Relaxed structures: GeSi14C

A uniaxial stress strained GeSi14C along [11-20]. Positive strain is tensile. Indices refer to the conventional cell of the ordered crystal (P3m1). The atoms and the rest of the lattice relaxed, so that the only stress is the imposed one.

GeSi14C (P3m1), -0.8% uniaxial strain along [11-20], relaxed in PBEsol (VASP):
{"group": "Cm", "cell": {"a": 6.513, "b": 3.719, "c": 24.926, "beta": 90.02}, "sites": [["C", "2a", 0.0002, 0, 0.4819], ["Ge", "2a", 0.1676, 0.5, 0.8551], ["Si", "2a", 0.1655, 0.5, 0.503], ["Si", "2a", 0.1671, 0.5, 0.5977], ["Si", "2a", 0.1672, 0.5, 0.0189], ["Si", "2a", 0.1672, 0.5, 0.7591], ["Si", "2a", 0.1674, 0.5, 0.1134], ["Si", "2a", 0.1677, 0.5, 0.2751], ["Si", "2a", 0.168, 0.5, 0.3694], ["Si", "2a", 0.4991, 0.5, 0.6311], ["Si", "2a", 0.4992, 0.5, 0.7257], ["Si", "2a", 0.4992, 0.5, 0.9853], ["Si", "2a", 0.4993, 0.5, 0.891], ["Si", "2a", 0.4995, 0.5, 0.147], ["Si", "2a", 0.4996, 0.5, 0.2415], ["Si", "2a", 0.4996, 0.5, 0.4046]]}

GeSi14C (P3m1), +0.8% uniaxial strain along [11-20], relaxed in PBEsol (VASP):
{"group": "Cm", "cell": {"a": 6.476, "b": 3.779, "c": 24.879, "beta": 90.02}, "sites": [["C", "2a", 0.0001, 0, 0.4819], ["Ge", "2a", 0.3342, 0, 0.8553], ["Si", "2a", 0.3323, 0, 0.5031], ["Si", "2a", 0.3337, 0, 0.598], ["Si", "2a", 0.3339, 0, 0.759], ["Si", "2a", 0.3339, 0, 0.0187], ["Si", "2a", 0.334, 0, 0.1135], ["Si", "2a", 0.3343, 0, 0.2749], ["Si", "2a", 0.3346, 0, 0.3695], ["Si", "2a", 0.4991, 0.5, 0.631], ["Si", "2a", 0.4992, 0.5, 0.7259], ["Si", "2a", 0.4992, 0.5, 0.9854], ["Si", "2a", 0.4994, 0.5, 0.8908], ["Si", "2a", 0.4995, 0.5, 0.1468], ["Si", "2a", 0.4996, 0.5, 0.2416], ["Si", "2a", 0.4996, 0.5, 0.4045]]}

GeSi14C (P3m1), +1.6% uniaxial strain along [11-20], relaxed in PBEsol (VASP):
{"group": "Cm", "cell": {"a": 6.458, "b": 3.809, "c": 24.853, "beta": 90.04}, "sites": [["C", "2a", 0.0003, 0, 0.4819], ["Ge", "2a", 0.335, 0, 0.8554], ["Si", "2a", 0.3311, 0, 0.503], ["Si", "2a", 0.334, 0, 0.5981], ["Si", "2a", 0.3343, 0, 0.7589], ["Si", "2a", 0.3344, 0, 0.0187], ["Si", "2a", 0.3347, 0, 0.1136], ["Si", "2a", 0.3353, 0, 0.2748], ["Si", "2a", 0.3359, 0, 0.3695], ["Si", "2a", 0.4982, 0.5, 0.631], ["Si", "2a", 0.4984, 0.5, 0.726], ["Si", "2a", 0.4985, 0.5, 0.9855], ["Si", "2a", 0.4987, 0.5, 0.8908], ["Si", "2a", 0.499, 0.5, 0.1467], ["Si", "2a", 0.4992, 0.5, 0.2416], ["Si", "2a", 0.4994, 0.5, 0.4044]]}

GeSi14C (P3m1), +1.6% uniaxial strain along [11-20], other dimensions held, relaxed in PBEsol (VASP):
{"group": "Cm", "cell": {"a": 6.493, "b": 3.809, "c": 24.901, "beta": 90.0}, "sites": [["C", "2a", 0.0004, 0, 0.4818], ["Ge", "2a", 0.3346, 0, 0.8555], ["Si", "2a", 0.3317, 0, 0.5031], ["Si", "2a", 0.3338, 0, 0.5982], ["Si", "2a", 0.334, 0, 0.7589], ["Si", "2a", 0.3341, 0, 0.0186], ["Si", "2a", 0.3344, 0, 0.1136], ["Si", "2a", 0.3348, 0, 0.2748], ["Si", "2a", 0.3352, 0, 0.3695], ["Si", "2a", 0.4986, 0.5, 0.631], ["Si", "2a", 0.4988, 0.5, 0.7261], ["Si", "2a", 0.4989, 0.5, 0.9855], ["Si", "2a", 0.499, 0.5, 0.8908], ["Si", "2a", 0.4993, 0.5, 0.1467], ["Si", "2a", 0.4995, 0.5, 0.2416], ["Si", "2a", 0.4995, 0.5, 0.4044]]}
